Crystal record: MgZn3SSeTe2 (Pm)

MgZn3SSeTe2 was built from Cd4SSeTe2 (Pm; itself made from Cd2SeTe by substitution) by replacing Cd by Mg, then rearranging the S and Te atoms into a pattern of space group Pm, then replacing 75% of the Mg by Zn in an ordered pattern.

Structure relaxed by PBEsol in the program VASP. Also run on that structure: the hybrid PBE0@PBE (GPAW). Relaxed separately: the machine-learned potential PET-OMat-S.

Computing times, on virtual CPUs of a shared server
Method | k-points | One run
PBEsol (VASP) | 4×6×4 | not given
PBE0@PBE (GPAW) | 2×3×2 | 79 s on 2 CPUs
PET-OMat-S | n/a | under 1 s on 1 CPU
One run is the wall time to compute the 8-atom cell from scratch, at fixed geometry with those k-points, plus any analysis of its bands, orbitals and charges, which differs between methods.

Spin-orbit coupling is left out of the properties listed below, though the crystal holds Te. The formation energy's elemental references include the S8 molecule.

Property | Method and value
Band gap (eV) | PBEsol gives 0.96, PBE0@PBE gives 2.69
Formation energy (eV/atom) | PBEsol gives −0.644, PET-OMat-S gives −0.696
Volume per atom (Å³) | PBEsol gives 25.20, PET-OMat-S gives 26.49
Bulk modulus (GPa) | PET-OMat-S gives 47
Harmonic-mean electron mass (m_e) | PBEsol gives 0.126
Harmonic-mean hole mass (m_e) | PBEsol gives 0.31

In PBEsol the gap is direct; the valence edge is mainly Te p.

At 0 K, PET-OMat-S finds no imaginary vibration in a supercell of 32 atoms. Its PBEsol energy of mixing from Mg4SSeTe2 and Zn4SSeTe2 in the Pm structure is +19 meV/atom.

The crystal is monoclinic (Pm). Its primitive cell in POSCAR format:
MgZn3SSeTe2
1.0
-6.8417 0 0.017
0 -4.1214 0
-0.0179 0 7.1494
Te Se Zn Mg S
2 1 3 1 1
Direct
0.1333 0.5 0.8302
0.6328 0.5 0.4963
0.1346 0 0.3347
0.5139 0.5 0.8521
0.4931 0 0.3128
0.0181 0.5 0.4863
0.9635 0 0.0188
0.6067 0 0.002

Mg has 1 S at 2.44, 1 Se at 2.55 and 2 Te at 2.72 Å.